Relaxed structures: Zn2SeS

A uniaxial stress strained Zn2SeS along [11-20]. Positive strain is tensile. Indices refer to the conventional cell of the ordered crystal (P3m1). The atoms and the rest of the lattice relaxed, so that the only stress is the imposed one.

Zn2SeS (P3m1), relaxed in PBEsol:
{"group": "P3m1", "cell": {"a": 3.879, "c": 12.747}, "sites": [["S", "1b", "1/3", "2/3", 0.1931], ["S", "1c", "2/3", "1/3", 0.433], ["Se", "1b", "1/3", "2/3", 0.6813], ["Se", "1c", "2/3", "1/3", 0.9414], ["Zn", "1b", "1/3", "2/3", 0.0112], ["Zn", "1b", "1/3", "2/3", 0.4894], ["Zn", "1c", "2/3", "1/3", 0.2502], ["Zn", "1c", "2/3", "1/3", 0.7505]]}

Zn2SeS (P3m1), relaxed in r2SCAN+D3(BJ)-ATM:
{"group": "P3m1", "cell": {"a": 3.887, "c": 12.775}, "sites": [["S", "1b", "1/3", "2/3", 0.1929], ["S", "1c", "2/3", "1/3", 0.433], ["Se", "1b", "1/3", "2/3", 0.6814], ["Se", "1c", "2/3", "1/3", 0.9413], ["Zn", "1b", "1/3", "2/3", 0.011], ["Zn", "1b", "1/3", "2/3", 0.4897], ["Zn", "1c", "2/3", "1/3", 0.2502], ["Zn", "1c", "2/3", "1/3", 0.7505]]}

Zn2SeS (P3m1), -2% uniaxial strain along [11-20], relaxed in PBEsol:
{"group": "Cm", "cell": {"a": 6.772, "b": 3.801, "c": 12.793, "beta": 90.0}, "sites": [["S", "2a", 0.1632, 0.5, 0.1927], ["S", "2a", 0.3373, 0, 0.4325], ["Se", "2a", 0.1624, 0.5, 0.6808], ["Se", "2a", 0.3371, 0, 0.9409], ["Zn", "2a", 0.1665, 0.5, 0.0117], ["Zn", "2a", 0.1673, 0.5, 0.4899], ["Zn", "2a", 0.3331, 0, 0.751], ["Zn", "2a", 0.3331, 0, 0.2506]]}

Zn2SeS (P3m1), -2% uniaxial strain along [11-20], relaxed in r2SCAN+D3(BJ)-ATM:
{"group": "Cm", "cell": {"a": 6.786, "b": 3.809, "c": 12.819, "beta": 90.0}, "sites": [["S", "2a", 0.1632, 0.5, 0.1925], ["S", "2a", 0.3373, 0, 0.4326], ["Se", "2a", 0.1624, 0.5, 0.6809], ["Se", "2a", 0.3371, 0, 0.9408], ["Zn", "2a", 0.1665, 0.5, 0.0114], ["Zn", "2a", 0.1673, 0.5, 0.4901], ["Zn", "2a", 0.333, 0, 0.751], ["Zn", "2a", 0.3332, 0, 0.2506]]}

Zn2SeS (P3m1), -1% uniaxial strain along [11-20], relaxed in PBEsol:
{"group": "Cm", "cell": {"a": 6.745, "b": 3.84, "c": 12.77, "beta": 90.0}, "sites": [["S", "2a", 0.1649, 0.5, 0.1929], ["S", "2a", 0.3354, 0, 0.4328], ["Se", "2a", 0.1645, 0.5, 0.681], ["Se", "2a", 0.3353, 0, 0.9411], ["Zn", "2a", 0.1666, 0.5, 0.0114], ["Zn", "2a", 0.1671, 0.5, 0.4897], ["Zn", "2a", 0.3332, 0, 0.7508], ["Zn", "2a", 0.3332, 0, 0.2504]]}

Zn2SeS (P3m1), -1% uniaxial strain along [11-20], relaxed in r2SCAN+D3(BJ)-ATM:
{"group": "Cm", "cell": {"a": 6.76, "b": 3.848, "c": 12.797, "beta": 90.0}, "sites": [["S", "2a", 0.1649, 0.5, 0.1927], ["S", "2a", 0.3354, 0, 0.4328], ["Se", "2a", 0.1645, 0.5, 0.6812], ["Se", "2a", 0.3353, 0, 0.9411], ["Zn", "2a", 0.1666, 0.5, 0.0112], ["Zn", "2a", 0.167, 0.5, 0.4899], ["Zn", "2a", 0.3331, 0, 0.7507], ["Zn", "2a", 0.3332, 0, 0.2504]]}

Zn2SeS (P3m1), +1% uniaxial strain along [11-20], relaxed in PBEsol:
{"group": "Cm", "cell": {"a": 6.691, "b": 3.918, "c": 12.723, "beta": 90.0}, "sites": [["S", "2a", 0.1688, 0.5, 0.4332], ["S", "2a", 0.3315, 0, 0.1933], ["Se", "2a", 0.1687, 0.5, 0.9416], ["Se", "2a", 0.3311, 0, 0.6815], ["Zn", "2a", 0.1664, 0.5, 0.7503], ["Zn", "2a", 0.1664, 0.5, 0.25], ["Zn", "2a", 0.3334, 0, 0.011], ["Zn", "2a", 0.3338, 0, 0.4892]]}

Zn2SeS (P3m1), +1% uniaxial strain along [11-20], relaxed in r2SCAN+D3(BJ)-ATM:
{"group": "Cm", "cell": {"a": 6.705, "b": 3.926, "c": 12.752, "beta": 90.0}, "sites": [["S", "2a", 0.1688, 0.5, 0.4332], ["S", "2a", 0.3315, 0, 0.1931], ["Se", "2a", 0.1687, 0.5, 0.9415], ["Se", "2a", 0.3311, 0, 0.6816], ["Zn", "2a", 0.1664, 0.5, 0.7502], ["Zn", "2a", 0.1665, 0.5, 0.25], ["Zn", "2a", 0.3334, 0, 0.0107], ["Zn", "2a", 0.3338, 0, 0.4895]]}

Zn2SeS (P3m1), +2% uniaxial strain along [11-20], relaxed in PBEsol:
{"group": "Cm", "cell": {"a": 6.664, "b": 3.957, "c": 12.699, "beta": 90.0}, "sites": [["S", "2a", 0.1709, 0.5, 0.4334], ["S", "2a", 0.3296, 0, 0.1935], ["Se", "2a", 0.1708, 0.5, 0.9418], ["Se", "2a", 0.3287, 0, 0.6817], ["Zn", "2a", 0.166, 0.5, 0.75], ["Zn", "2a", 0.1661, 0.5, 0.2498], ["Zn", "2a", 0.3335, 0, 0.0107], ["Zn", "2a", 0.3345, 0, 0.4891]]}

Zn2SeS (P3m1), +2% uniaxial strain along [11-20], relaxed in r2SCAN+D3(BJ)-ATM:
{"group": "Cm", "cell": {"a": 6.678, "b": 3.965, "c": 12.728, "beta": 90.0}, "sites": [["S", "2a", 0.1709, 0.5, 0.4334], ["S", "2a", 0.3296, 0, 0.1933], ["Se", "2a", 0.1708, 0.5, 0.9417], ["Se", "2a", 0.3287, 0, 0.6819], ["Zn", "2a", 0.166, 0.5, 0.75], ["Zn", "2a", 0.1662, 0.5, 0.2499], ["Zn", "2a", 0.3335, 0, 0.0105], ["Zn", "2a", 0.3344, 0, 0.4893]]}

Zn2SeS (P3m1), +2% uniaxial strain along [11-20], other dimensions held, relaxed in PBEsol:
{"group": "Cm", "cell": {"a": 6.719, "b": 3.957, "c": 12.747, "beta": 90.0}, "sites": [["S", "2a", 0.1696, 0.5, 0.4333], ["S", "2a", 0.3308, 0, 0.1934], ["Se", "2a", 0.1695, 0.5, 0.9419], ["Se", "2a", 0.3302, 0, 0.6818], ["Zn", "2a", 0.1662, 0.5, 0.2498], ["Zn", "2a", 0.1663, 0.5, 0.75], ["Zn", "2a", 0.3334, 0, 0.0106], ["Zn", "2a", 0.3341, 0, 0.4891]]}

Zn2SeS (P3m1), +2% uniaxial strain along [11-20], other dimensions held, relaxed in r2SCAN+D3(BJ)-ATM:
{"group": "Cm", "cell": {"a": 6.733, "b": 3.965, "c": 12.775, "beta": 90.0}, "sites": [["S", "2a", 0.1695, 0.5, 0.4334], ["S", "2a", 0.3308, 0, 0.1933], ["Se", "2a", 0.1695, 0.5, 0.9418], ["Se", "2a", 0.3302, 0, 0.682], ["Zn", "2a", 0.1662, 0.5, 0.75], ["Zn", "2a", 0.1663, 0.5, 0.2499], ["Zn", "2a", 0.3334, 0, 0.0104], ["Zn", "2a", 0.3341, 0, 0.4894]]}
